Relaxed structures: MnFePdNi

In MnFePdNi, every Mn atom was replaced by V, Co or Pt. Each began in the structure of MnFePdNi, and the atoms and the lattice relaxed within its symmetry.

MnFePdNi (P2/m), spin-polarized, not the ground state, relaxed in r2SCAN:
{"group": "P2/m", "cell": {"a": 4.431, "b": 2.749, "c": 4.462, "beta": 102.82}, "sites": [["Fe", "1a", 0, 0, 0], ["Mn", "1g", 0.5, 0, 0.5], ["Ni", "1e", 0.5, 0.5, 0], ["Pd", "1f", 0, 0.5, 0.5]]}

VFePdNi (P2/m), spin-polarized, relaxed in r2SCAN (doubtful):
{"group": "P2/m", "cell": {"a": 4.556, "b": 2.644, "c": 4.565, "beta": 110.73}, "sites": [["Fe", "1a", 0, 0, 0], ["Ni", "1f", 0, 0.5, 0.5], ["Pd", "1e", 0.5, 0.5, 0], ["V", "1g", 0.5, 0, 0.5]]}

CoFePdNi (P2/m), spin-polarized, relaxed in PBEsol:
{"group": "P2/m", "cell": {"a": 4.448, "b": 2.558, "c": 4.465, "beta": 110.9}, "sites": [["Co", "1g", 0.5, 0, 0.5], ["Fe", "1a", 0, 0, 0], ["Ni", "1e", 0.5, 0.5, 0], ["Pd", "1f", 0, 0.5, 0.5]]}

PtFePdNi (P2/m), spin-polarized, relaxed in PBEsol:
{"group": "P2/m", "cell": {"a": 4.506, "b": 2.684, "c": 4.643, "beta": 110.54}, "sites": [["Fe", "1a", 0, 0, 0], ["Ni", "1f", 0, 0.5, 0.5], ["Pd", "1e", 0.5, 0.5, 0], ["Pt", "1g", 0.5, 0, 0.5]]}

PtFePdNi (P2/m), spin-polarized, relaxed in HISS:
{"group": "P2/m", "cell": {"a": 4.659, "b": 2.75, "c": 4.805, "beta": 112.27}, "sites": [["Fe", "1a", 0, 0, 0], ["Ni", "1f", 0, 0.5, 0.5], ["Pd", "1e", 0.5, 0.5, 0], ["Pt", "1g", 0.5, 0, 0.5]]}

VFePdNi (P2/m), held on the lattice of MnFePdNi, spin-polarized, relaxed in PBEsol:
{"group": "P2/m", "cell": {"a": 4.434, "b": 2.666, "c": 4.437, "beta": 107.45}, "sites": [["Fe", "1a", 0, 0, 0], ["Ni", "1f", 0, 0.5, 0.5], ["Pd", "1e", 0.5, 0.5, 0], ["V", "1g", 0.5, 0, 0.5]]}

VFePdNi (P2/m), held on the lattice of MnFePdNi, spin-polarized, relaxed in r2SCAN (doubtful):
{"group": "P2/m", "cell": {"a": 4.43, "b": 2.749, "c": 4.462, "beta": 102.83}, "sites": [["Fe", "1a", 0, 0, 0], ["Ni", "1e", 0.5, 0.5, 0], ["Pd", "1f", 0, 0.5, 0.5], ["V", "1g", 0.5, 0, 0.5]]}
